Computed properties of KRhO2 (P63/mmc)

The starting structure is a calculated one from the Open Quantum Materials Database.

The geometry is from r2SCAN (VASP, 520 eV cutoff) under symmetry constraints. Single-point runs followed with the hybrid HSE06 (VASP).

Computing times, on virtual CPUs of a shared AMD EPYC server
Method | k-points | One run
r2SCAN (VASP) | 10×10×3 | not given
MS2 (GPAW) | 10×10×3 | 5.1 min on 2 CPUs
MN15 (VASP) | 5×5×2 | not given
HSE06 (VASP) | 5×5×2 | not given
One run is the wall time to compute the 8-atom cell from scratch, at fixed geometry with those k-points, plus any analysis of its bands, orbitals and charges, which differs between methods.

For the thermal conductivity, force constants were fitted to randomly displaced supercells, with k-meshes of their own, for the phonons' Boltzmann equation with three-phonon, four-phonon and isotope scattering. The crystal is perfect, ordered and at its 0 K volume, and conduction and scattering by electrons are left out. With r2SCAN or PBEsol, half of about 90 measured crystals came within a fifth and nine in ten within a factor of 2, not counting the softest and most anharmonic, for which no value is given. Where no program gave Born charges under r2SCAN, PBEsol's were used, which in eleven tests changed a value by up to 4%. A learned potential lacks long-range dipole forces, and is typically 10 to 25% from DFT.

The crystal is hexagonal (P63/mmc). Its primitive cell in POSCAR format:
KRhO2
1.0
3.197 0 0
-1.5985 2.7687 0
0 0 11.408
O K Rh
4 2 2
Direct
0.3333 0.6667 0.585
0.6667 0.3333 0.415
0.6667 0.3333 0.085
0.3333 0.6667 0.915
0.3333 0.6667 0.25
0.6667 0.3333 0.75
0 0 0
0 0 0.5

At 0 K, r2SCAN finds no imaginary vibration at the zone centre.

Method | Band gap (eV) | Formation energy (eV/atom) | Volume per atom (Å³) | Mean lattice thermal conductivity at 300 K (W/(m K))
r2SCAN | 1.72 | −1.309 | 12.62 | 36.7
HSE06 | 3.23 | n/a | n/a | n/a

In r2SCAN the gap is indirect; the valence edge is mainly Rh d and O p; the conduction edge is mainly Rh d. MN15 typically makes a semiconductor's gap 1.1 eV too wide. The hybrid MN15 in the program VASP disagrees on the band gap, giving 5.29 eV.